Relaxed structures: V2Cr2Al5

Biaxial strain was applied to V2Cr2Al5 in the (001) plane. Positive strain is tensile. Indices refer to the conventional cell of the ordered crystal (Immm). On the tetragonal axes of the simpler crystal in which Cr and V aren't told apart, (001) is of the type {100}. The atoms and the rest of the lattice relaxed, so that the only stress is the imposed one.

V2Cr2Al5 (Immm), spin-polarized, unstable to distortion according to a learned potential, relaxed in rVV10 (our DFT code):
{"group": "Immm", "cell": {"a": 3.717, "b": 8.19, "c": 8.336}, "sites": [["Al", "2a", 0, 0, 0], ["Al", "8l", 0, 0.3296, 0.3293], ["Cr", "4i", 0, 0, 0.3263], ["V", "4g", 0, 0.3413, 0]]}

V2Cr2Al5 (Immm), -1% biaxial strain in the (001) plane, spin-polarized, relaxed in PBEsol (VASP):
{"group": "Immm", "cell": {"a": 3.657, "b": 8.032, "c": 8.325}, "sites": [["Al", "2a", 0, 0, 0], ["Al", "8l", 0, 0.3292, 0.3295], ["Cr", "4i", 0, 0, 0.3282], ["V", "4g", 0, 0.3487, 0]]}

V2Cr2Al5 (Immm), -1% biaxial strain in the (001) plane, spin-polarized, relaxed in rVV10 (our DFT code):
{"group": "Immm", "cell": {"a": 3.681, "b": 8.108, "c": 8.386}, "sites": [["Al", "2a", 0, 0, 0], ["Al", "8l", 0, 0.3297, 0.3293], ["Cr", "4i", 0, 0, 0.3265], ["V", "4g", 0, 0.3412, 0]]}

V2Cr2Al5 (Immm), -1% biaxial strain in the (001) plane, spin-polarized, relaxed in r2SCAN (our DFT code) (doubtful):
{"group": "Immm", "cell": {"a": 3.922, "b": 8.076, "c": 8.309}, "sites": [["Al", "2a", 0, 0, 0], ["Al", "8l", 0, 0.3308, 0.3338], ["Cr", "4i", 0, 0, 0.3234], ["V", "4g", 0, 0.3358, 0]]}

V2Cr2Al5 (Immm), +1% biaxial strain in the (001) plane, spin-polarized, relaxed in PBEsol (VASP):
{"group": "Immm", "cell": {"a": 3.731, "b": 8.194, "c": 8.233}, "sites": [["Al", "2a", 0, 0, 0], ["Al", "8l", 0, 0.3287, 0.3298], ["Cr", "4i", 0, 0, 0.3274], ["V", "4g", 0, 0.352, 0]]}

V2Cr2Al5 (Immm), +1% biaxial strain in the (001) plane, spin-polarized, relaxed in rVV10 (our DFT code):
{"group": "Immm", "cell": {"a": 3.756, "b": 8.272, "c": 8.291}, "sites": [["Al", "2a", 0, 0, 0], ["Al", "8l", 0, 0.3295, 0.3294], ["Cr", "4i", 0, 0, 0.3261], ["V", "4g", 0, 0.3411, 0]]}

V2Cr2Al5 (Immm), +1% biaxial strain in the (001) plane, spin-polarized, relaxed in r2SCAN (our DFT code) (doubtful):
{"group": "Immm", "cell": {"a": 4.001, "b": 8.239, "c": 8.268}, "sites": [["Al", "2a", 0, 0, 0], ["Al", "8l", 0, 0.3307, 0.333], ["Cr", "4i", 0, 0, 0.3237], ["V", "4g", 0, 0.3271, 0]]}

V2Cr2Al5 (Immm), +2% biaxial strain in the (001) plane, spin-polarized, relaxed in PBEsol (VASP) (doubtful):
{"group": "Immm", "cell": {"a": 3.768, "b": 8.196, "c": 8.275}, "sites": [["Al", "2a", 0, 0, 0], ["Al", "8l", 0, 0.3299, 0.3284], ["Cr", "4g", 0, 0.327, 0], ["V", "4i", 0, 0, 0.3542]]}

V2Cr2Al5 (Immm), +2% biaxial strain in the (001) plane, spin-polarized, relaxed in rVV10 (our DFT code):
{"group": "Immm", "cell": {"a": 3.793, "b": 8.252, "c": 8.354}, "sites": [["Al", "2a", 0, 0, 0], ["Al", "8l", 0, 0.3295, 0.3294], ["Cr", "4g", 0, 0.3262, 0], ["V", "4i", 0, 0, 0.3404]]}

V2Cr2Al5 (Immm), +2% biaxial strain in the (001) plane, spin-polarized, relaxed in r2SCAN (our DFT code) (doubtful):
{"group": "Immm", "cell": {"a": 4.041, "b": 8.252, "c": 8.321}, "sites": [["Al", "2a", 0, 0, 0], ["Al", "8l", 0, 0.3328, 0.3307], ["Cr", "4g", 0, 0.3238, 0], ["V", "4i", 0, 0, 0.3256]]}

V2Cr2Al5 (Immm), +2% biaxial strain in the (001) plane, other dimensions held, spin-polarized, relaxed in PBEsol (VASP) (doubtful):
{"group": "Immm", "cell": {"a": 3.768, "b": 8.275, "c": 8.275}, "sites": [["Al", "2a", 0, 0, 0], ["Al", "8l", 0, 0.3284, 0.3298], ["Cr", "4i", 0, 0, 0.3274], ["V", "4g", 0, 0.3552, 0]]}

V2Cr2Al5 (Immm), +2% biaxial strain in the (001) plane, other dimensions held, spin-polarized, relaxed in rVV10 (our DFT code):
{"group": "Immm", "cell": {"a": 3.793, "b": 8.336, "c": 8.354}, "sites": [["Al", "2a", 0, 0, 0], ["Al", "8l", 0, 0.3294, 0.3293], ["Cr", "4g", 0, 0.3266, 0], ["V", "4i", 0, 0, 0.3413]]}

V2Cr2Al5 (Immm), +2% biaxial strain in the (001) plane, other dimensions held, spin-polarized, relaxed in r2SCAN (our DFT code) (doubtful):
{"group": "Immm", "cell": {"a": 4.041, "b": 8.284, "c": 8.321}, "sites": [["Al", "2a", 0, 0, 0], ["Al", "8l", 0, 0.3329, 0.3307], ["Cr", "4g", 0, 0.3237, 0], ["V", "4i", 0, 0, 0.3256]]}
